Trigonal Y2Pt3CuAl2 from first principles

Y2Pt3CuAl2 was derived from Y2Pt3NiAl2 (P3m1) by replacing Ni by Cu.

Our DFT code relaxed the cell in r2SCAN, with our DFT code's soft PAW datasets, plane waves to 500 eV, Gaussian smearing of 0.1 eV. A copy was also relaxed with PBEsol (our DFT code).

Computing times, on virtual CPUs of a shared AMD EPYC server
Method | k-points | One run
r2SCAN (our DFT code) | 10×10×4 | 92 s on 1 CPU
PBEsol (our DFT code) | 10×10×4 | 60 s on 1 CPU
TM (VASP) | 10×10×4 | not given
r2SCAN+rVV10 (our DFT code) | 10×10×4 | 46 s on 1 CPU
HSE06 (our DFT code) | 8×8×3 | 62 s on 4 CPUs
N12-SX (VASP) | 8×8×4 | not given
One run is the wall time to compute the 8-atom cell from scratch, at fixed geometry with those k-points, plus any analysis of its bands, orbitals and charges, which differs between methods. N12-SX (VASP) takes its exact exchange from every second k-point along each axis.

The resistivity is only the part that phonons cause in a perfect, ordered crystal, by the Boltzmann equation with harmonic phonons and no thermal expansion. In tests, half of 74 compounds measured 1.1 to 2 times r2SCAN's value, or 1.2 to 2.1 times PBEsol's, in part from their defects. A quarter measured more, carbides often several times as much, and a few about a third less than was computed. Spin-orbit coupling is left out, and can matter with Pt: in tests with Ta, W, Re, Ir and Pt, leaving it out put the resistivity 4 to 36% low. The mean over directions is the inverse of the mean conductivity, and is near a polycrystal's value.

The crystal is trigonal (P3m1). Its primitive cell in POSCAR format:
Y2Pt3CuAl2
1.0
4.3159 0 0
-2.158 3.7377 0
0 0 9.1442
Al Cu Y Pt
2 1 2 3
Direct
0.6667 0.3333 0.2336
0.6667 0.3333 0.7463
0 0 0.321
0 0 0.9966
0.3333 0.6667 0.5
0 0 0.6569
0.3333 0.6667 0.1836
0.3333 0.6667 0.8275

At 0 K, r2SCAN finds no imaginary vibration in a supercell of 256 atoms.

Property | Method and value
Formation energy (eV/atom) | r2SCAN gives −1.087, PBEsol gives −0.997
Volume per atom (Å³) | r2SCAN gives 18.44, PBEsol gives 18.01
Resistivity from phonons at 300 K (mean over directions), in μΩ cm | r2SCAN gives 23.8, PBEsol gives 21.5
Bulk modulus (GPa) | PBEsol gives 127

It has no band gap in r2SCAN. It has none in HSE06 or N12-SX either.